Relaxed structures from a DFT study of Ga on In's site in In2O3 (Ia-3); S6-symmetric In site, neutral

They can include metastable forms, forms that only their symmetry keeps from distorting, and reference structures, such as a clean host or a free molecule. Many lattices were held, and may come from another functional.

A supercell with the defect (1 Ga, 31 In and 48 O atoms), relaxed in r2SCAN:
80
Lattice="0 0 -10.1756 0 10.1756 0 10.1756 0 0" pbc="T T T"
In 7.671 2.16 -10.152
In 2.525 2.87 -10.164
O 8.837 8.884 -9.313
O 3.685 1.353 -9.209
O 6.53 3.734 -9.204
O 1.428 6.46 -9.213
O 9.314 1.339 -8.884
O 0.966 3.685 -8.822
O 8.834 6.089 -8.756
O 6.065 6.526 -8.839
O 4.087 8.756 -8.834
O 1.291 9.314 -8.837
O 6.46 0.962 -8.747
O 3.741 4.119 -8.748
In 5.1 2.547 -7.975
In 0.023 7.671 -8.015
In 2.87 0.012 -7.65
In 8.016 10.152 -7.671
In 2.201 5.1 -7.628
In 7.296 5.095 -7.637
In 0.012 2.525 -7.306
In 5.08 7.638 -7.296
O 1.353 0.966 -6.491
O 8.839 4.11 -6.525
O 3.744 6.065 -6.511
O 9.213 8.747 -6.459
O 6.441 9.205 -6.53
O 4.118 1.427 -6.435
O 6.065 3.664 -6.431
O 0.971 6.53 -6.441
O 8.756 1.341 -6.089
O 1.427 3.74 -6.057
O 6.511 6.431 -6.065
O 3.65 8.839 -6.065
In 0 0 -5.088
In 5.088 0 -5.088
In 2.547 2.201 -5.075
In 7.638 2.88 -5.095
In 0 5.088 -5.088
In 5.088 5.088 -5.088
In 2.538 7.296 -5.08
In 7.628 7.975 -5.1
O 6.526 1.336 -4.11
O 3.664 3.745 -4.111
O 8.748 6.435 -4.118
O 1.42 8.834 -4.087
O 0.962 1.428 -3.716
O 9.205 3.646 -3.734
O 6.431 4.111 -3.664
O 4.11 6.512 -3.744
O 6.057 8.748 -3.74
O 8.822 9.21 -3.685
O 3.734 0.971 -3.646
O 1.336 6.065 -3.65
In 5.095 2.538 -2.88
In 10.164 7.651 -2.87
In 2.16 0.023 -2.505
In 2.88 5.081 -2.538
In 7.975 5.075 -2.547
In 7.306 10.164 -2.525
In 10.152 2.505 -2.16
In 5.075 7.628 -2.201
O 1.341 4.087 -1.42
O 6.435 6.057 -1.427
O 9.209 6.491 -1.353
O 3.716 9.213 -1.428
O 8.885 0.862 -1.338
O 6.089 1.42 -1.341
O 4.11 3.65 -1.336
O 0.862 8.837 -1.291
O 8.747 3.716 -0.962
O 3.646 6.441 -0.971
O 6.491 8.822 -0.966
O 1.339 1.291 -0.862
Ga 0.001 0 0.001
In 5.088 0 0
In 0 5.088 0
In 5.088 5.088 0
In 7.651 7.306 -0.012
In 2.505 8.016 -0.023

A supercell with the defect (1 Ga, 63 In and 96 O atoms), relaxed in r2SCAN:
160
Lattice="-10.1756 -10.1756 0 -10.1756 0 -10.1756 0 -10.1756 -10.1756" pbc="T T T"
O -11.512 -11.467 -19.486
O -14.283 -13.826 -19.013
O -16.611 -16.236 -18.925
In -13.057 -15.254 -17.812
In -12.336 -10.2 -17.847
In -15.261 -12.718 -17.465
In -10.166 -7.653 -17.484
O -16.608 -14.287 -16.688
O -13.906 -11.146 -16.703
O -8.826 -9.21 -16.678
O -16.236 -18.926 -16.612
O -14.287 -16.687 -16.608
O -11.139 -11.606 -16.634
O -11.601 -8.836 -16.265
O -18.925 -16.611 -16.235
O -13.838 -13.92 -16.236
In -12.717 -17.465 -15.261
In -15.265 -15.265 -15.265
In -17.812 -13.057 -15.253
In -12.719 -12.376 -15.274
In -10.178 -10.175 -15.268
In -7.628 -7.974 -15.261
O -13.826 -19.013 -14.283
O -16.687 -16.608 -14.287
O -11.603 -13.921 -14.295
O -8.754 -11.521 -14.293
O -13.837 -8.833 -14.296
O -11.145 -16.703 -13.906
O -16.236 -13.838 -13.92
O -14.295 -11.603 -13.92
O -11.523 -11.148 -13.851
O -9.207 -8.752 -13.917
O -11.147 -6.518 -13.923
O -13.92 -16.236 -13.838
O -19.013 -14.283 -13.826
O -8.833 -14.296 -13.837
O -6.428 -9.204 -13.833
In -15.253 -17.812 -13.057
In -10.178 -12.723 -13.065
In -17.465 -15.261 -12.717
In -12.376 -15.274 -12.719
In -13.066 -10.178 -12.723
In -7.977 -10.177 -12.72
In -2.867 -10.185 -12.698
In -12.377 -5.09 -12.723
In -15.274 -12.719 -12.376
In -5.09 -12.723 -12.377
In -10.175 -7.631 -12.374
In -10.2 -17.847 -12.336
O -8.835 -16.265 -11.601
O -13.921 -14.295 -11.603
O -16.634 -11.14 -11.606
O -6.434 -11.145 -11.599
O -11.521 -9.209 -11.604
O -8.83 -6.058 -11.597
O -11.467 -19.486 -11.512
O -11.148 -13.851 -11.523
O -9.209 -11.604 -11.521
O -19.486 -11.512 -11.467
O -14.293 -8.754 -11.521
O -4.087 -8.75 -11.516
O -6.055 -6.515 -11.518
O -11.142 -3.673 -11.526
O -11.606 -16.634 -11.14
O -16.703 -13.906 -11.146
O -6.518 -13.923 -11.147
O -13.851 -11.523 -11.147
O -3.673 -11.525 -11.141
O -8.747 -8.831 -11.142
O -11.599 -6.434 -11.145
In -7.653 -17.484 -10.166
In -10.175 -15.268 -10.178
In -12.723 -13.066 -10.178
In -7.631 -12.375 -10.175
In -17.847 -12.336 -10.2
In -15.268 -10.178 -10.175
In -10.176 -10.176 -10.176
In -5.083 -10.174 -10.176
In -12.72 -7.977 -10.176
In -2.504 -8.015 -10.151
In -7.629 -7.285 -10.173
In -10.176 -5.083 -10.173
In -5.088 -5.088 -10.176
In -12.698 -2.867 -10.185
O -8.752 -13.917 -9.206
O -11.604 -11.521 -9.209
O -16.679 -8.826 -9.21
O -6.501 -8.828 -9.204
O -13.833 -6.428 -9.204
O -3.649 -6.445 -9.206
O -8.745 -3.717 -9.212
O -0.866 -8.839 -8.885
O -9.21 -16.678 -8.826
O -11.521 -14.293 -8.755
O -14.297 -13.836 -8.833
O -16.265 -11.601 -8.836
O -6.058 -11.597 -8.83
O -13.917 -9.206 -8.752
O -11.142 -8.748 -8.831
O -9.204 -6.5 -8.828
O -11.516 -4.086 -8.75
O -8.885 -0.865 -8.839
O -8.83 -11.142 -8.747
O -3.717 -9.212 -8.745
O -6.431 -6.056 -8.748
In -10.176 -12.72 -7.977
In -15.261 -7.628 -7.974
In -5.077 -7.632 -7.975
In -10.151 -2.504 -8.015
In -17.484 -10.166 -7.653
In -7.974 -15.261 -7.628
In -12.375 -10.175 -7.631
In -7.285 -10.173 -7.629
In -7.975 -5.077 -7.632
In -2.886 -5.09 -7.634
In -10.173 -7.629 -7.286
In -5.098 -2.54 -7.294
O -13.923 -11.147 -6.518
O -8.828 -9.204 -6.501
O -11.518 -6.055 -6.515
O -1.338 -6.069 -6.525
O -6.431 -4.116 -6.513
O -9.204 -13.833 -6.428
O -11.145 -11.6 -6.434
O -6.056 -8.748 -6.431
O -4.115 -6.513 -6.431
O -9.206 -3.649 -6.445
O -6.515 -11.518 -6.055
O -11.597 -8.83 -6.059
O -8.748 -6.431 -6.056
O -3.664 -3.743 -6.064
O -6.525 -1.338 -6.069
In -12.723 -12.377 -5.09
In -10.173 -10.176 -5.083
In -5.088 -10.176 -5.088
In -7.632 -7.975 -5.077
In -2.54 -7.294 -5.098
In -10.176 -5.088 -5.088
In -5.086 -5.086 -5.086
In 0 -5.088 -5.088
In -7.634 -2.886 -5.09
In -5.088 0 -5.088
O -8.75 -11.516 -4.086
O -6.513 -6.431 -4.116
O -1.426 -3.74 -4.116
O -11.525 -11.141 -3.673
O -9.212 -8.745 -3.717
O -3.743 -6.064 -3.664
O -6.064 -3.664 -3.743
O -4.116 -1.426 -3.74
O -6.445 -9.206 -3.649
In -10.185 -12.698 -2.867
In -5.09 -7.634 -2.887
In -8.015 -10.151 -2.504
In -7.294 -5.098 -2.54
O -3.74 -4.116 -1.426
O -6.068 -6.525 -1.338
O -8.839 -8.885 -0.865
In -5.088 -5.088 0
Ga 0 0 0

A supercell with the defect (1 Ga, 31 In and 48 O atoms), relaxed in HSE06:
80
Lattice="0 0 -10.1514 0 10.1514 0 10.1514 0 0" pbc="T T T"
In 7.651 2.154 -10.13
In 2.52 2.865 -10.139
O 8.813 8.861 -9.286
O 3.677 1.351 -9.186
O 6.513 3.725 -9.18
O 1.423 6.445 -9.19
O 9.286 1.338 -8.861
O 0.966 3.677 -8.8
O 6.052 6.509 -8.817
O 4.077 8.737 -8.811
O 1.291 9.286 -8.813
O 6.445 0.962 -8.729
O 3.731 4.108 -8.729
O 8.812 6.075 -8.737
In 5.088 2.542 -7.957
In 0.021 7.651 -7.997
In 7.997 10.13 -7.651
In 2.865 0.012 -7.631
In 2.195 5.088 -7.61
In 7.277 5.083 -7.619
In 0.012 2.52 -7.286
In 5.069 7.619 -7.277
O 1.351 0.966 -6.474
O 8.817 4.1 -6.509
O 3.735 6.052 -6.495
O 6.427 9.181 -6.513
O 4.108 1.423 -6.42
O 6.052 3.656 -6.416
O 0.971 6.513 -6.427
O 9.19 8.729 -6.445
O 8.737 1.34 -6.075
O 6.495 6.416 -6.052
O 3.643 8.817 -6.052
O 1.423 3.731 -6.044
In 0 0 -5.076
In 5.076 0 -5.076
In 2.542 2.194 -5.063
In 7.62 2.875 -5.083
In 0 5.076 -5.076
In 5.076 5.076 -5.076
In 2.532 7.277 -5.069
In 7.61 7.957 -5.088
O 6.509 1.334 -4.1
O 3.656 3.735 -4.099
O 8.729 6.421 -4.108
O 1.414 8.811 -4.076
O 0.962 1.423 -3.706
O 9.181 3.639 -3.725
O 6.417 4.1 -3.656
O 4.1 6.495 -3.735
O 6.044 8.729 -3.731
O 8.8 9.186 -3.677
O 3.725 0.971 -3.639
O 1.334 6.052 -3.643
In 5.083 2.532 -2.875
In 10.139 7.631 -2.865
In 2.154 0.021 -2.5
In 2.875 5.069 -2.532
In 7.957 5.063 -2.542
In 7.286 10.139 -2.52
In 10.13 2.5 -2.154
In 5.063 7.61 -2.194
O 1.34 4.076 -1.414
O 6.421 6.044 -1.423
O 9.186 6.474 -1.351
O 3.706 9.19 -1.423
O 8.861 0.865 -1.338
O 6.075 1.414 -1.34
O 4.1 3.643 -1.334
O 0.866 8.813 -1.291
O 8.729 3.706 -0.962
O 3.639 6.427 -0.971
O 6.474 8.8 -0.966
O 1.338 1.291 -0.865
Ga 0 0 0
In 5.076 0 0
In 0 5.076 0
In 5.076 5.076 0
In 7.632 7.286 -0.012
In 2.5 7.997 -0.021

A supercell with the defect (1 Ga, 31 In and 48 O atoms), relaxed in PBEsol:
80
Lattice="0 0 -10.1698 0 10.1698 0 10.1698 0 0" pbc="T T T"
In 2.524 2.871 -10.158
In 7.666 2.158 -10.147
O 8.832 8.879 -9.305
O 3.683 1.353 -9.203
O 6.524 3.732 -9.199
O 1.427 6.455 -9.207
O 9.306 1.338 -8.879
O 0.967 3.683 -8.817
O 8.83 6.086 -8.752
O 6.064 6.52 -8.834
O 4.084 8.752 -8.829
O 1.291 9.305 -8.832
O 6.455 0.963 -8.743
O 3.738 4.115 -8.745
In 5.097 2.546 -7.972
In 0.023 7.666 -8.012
In 8.012 10.147 -7.666
In 2.871 0.011 -7.646
In 2.198 5.097 -7.624
In 7.29 5.092 -7.633
In 0.011 2.524 -7.299
In 5.078 7.633 -7.29
O 1.353 0.967 -6.487
O 8.834 4.106 -6.52
O 3.742 6.063 -6.506
O 9.207 8.743 -6.455
O 6.438 9.199 -6.524
O 4.115 1.425 -6.432
O 6.063 3.664 -6.427
O 0.971 6.524 -6.438
O 8.752 1.34 -6.086
O 1.425 3.738 -6.055
O 6.506 6.427 -6.063
O 3.65 8.834 -6.063
In 0 0 -5.085
In 5.085 0 -5.085
In 2.546 2.198 -5.073
In 7.633 2.88 -5.092
In 0 5.085 -5.085
In 5.085 5.085 -5.085
In 2.537 7.29 -5.078
In 7.624 7.972 -5.097
O 6.52 1.336 -4.106
O 3.664 3.742 -4.107
O 8.745 6.432 -4.115
O 1.418 8.829 -4.084
O 0.963 1.427 -3.715
O 9.199 3.646 -3.732
O 6.427 4.107 -3.664
O 4.107 6.506 -3.742
O 6.055 8.745 -3.738
O 8.817 9.203 -3.683
O 3.732 0.971 -3.646
O 1.336 6.063 -3.65
In 5.092 2.536 -2.88
In 10.158 7.646 -2.871
In 2.158 0.023 -2.504
In 2.88 5.078 -2.536
In 7.972 5.073 -2.546
In 7.299 10.158 -2.524
In 10.147 2.504 -2.158
In 5.073 7.624 -2.198
O 1.34 4.084 -1.418
O 6.432 6.055 -1.425
O 9.203 6.487 -1.353
O 3.715 9.207 -1.427
O 8.879 0.864 -1.338
O 6.086 1.418 -1.34
O 4.106 3.65 -1.336
O 0.864 8.832 -1.291
O 8.743 3.715 -0.963
O 3.646 6.438 -0.971
O 6.487 8.817 -0.967
O 1.338 1.291 -0.864
Ga 0 0 0
In 5.085 0 0
In 0 5.085 0
In 5.085 5.085 0
In 7.646 7.299 -0.011
In 2.504 8.012 -0.023
